Computed properties of Ta2MoGa2 (P4/mbm)

The starting structure is a calculated one from the Alexandria database (agm002978101).

r2SCAN: meta-GGA DFT (VASP), gave the structure
PBEsol: plane-wave DFT (VASP), relaxed for itself
PET-OMAD-S: machine-learned potential, relaxed for itself

Computing times, on virtual CPUs of a shared AMD EPYC server
Method | k-points | One run
r2SCAN (VASP) | 5×5×9 | not given
r2SCAN (GPAW) | 5×5×9 | 2.1 min on 8 CPUs
PBEsol (VASP) | 5×5×9 | not given
PET-OMAD-S | n/a | under 1 s on 1 CPU
PBEsol+DMFT (w2dynamics) | 10×6×6 | not given
One run is the wall time to compute the 10-atom cell from scratch, at fixed geometry with those k-points, plus any analysis of its bands, orbitals and charges, which differs between methods. DMFT's k-points and times are for primitive cells, which can have fewer atoms, and one run covers its bands and all the iterations of its loop.

The density of states is a broadened average over interpolated bands, and can be 20% or more from the value at the Fermi level itself.

{"space_group": "P4/mbm (No. 127)", "abc_angstrom": [6.727, 6.727, 3.532], "angles": [90, 90, 90], "sites": [["Ga", "4h", 0.1279, 0.3721, 0.5], ["Mo", "2b", 0, 0, 0.5], ["Ta", "4g", 0.3257, 0.1743, 0]]}

At 0 K, PBEsol finds no imaginary vibration at the zone centre.

Property | r2SCAN | PBEsol | PET-OMAD-S
Formation energy (eV/atom) | −0.265 | −0.236 | −0.234
Volume per atom (Å³) | 15.98 | 15.74 | 15.73
Bulk modulus (GPa) | n/a | 210 | 196
Density of states at E_F (states/eV per atom) | 0.27 | 0.29 | n/a
Shear modulus (GPa) | n/a | 101 | 102
Debye temperature from elasticity (K) | n/a | 375 | 377
Highest phonon at Γ (cm⁻¹) | n/a | 317 | 311

It has no band gap in r2SCAN, and the states at the Fermi level are mainly Ta d and Mo d. Dynamical mean-field theory (PBEsol+DMFT in w2dynamics; U = 3.2 eV and J = 0.53 eV on Mo d) describes the paramagnet at 600 K. Such results depend on U and J. The paramagnet is a Fermi liquid. It has a mass enhancement of 1.0 and no large unscreened d moment.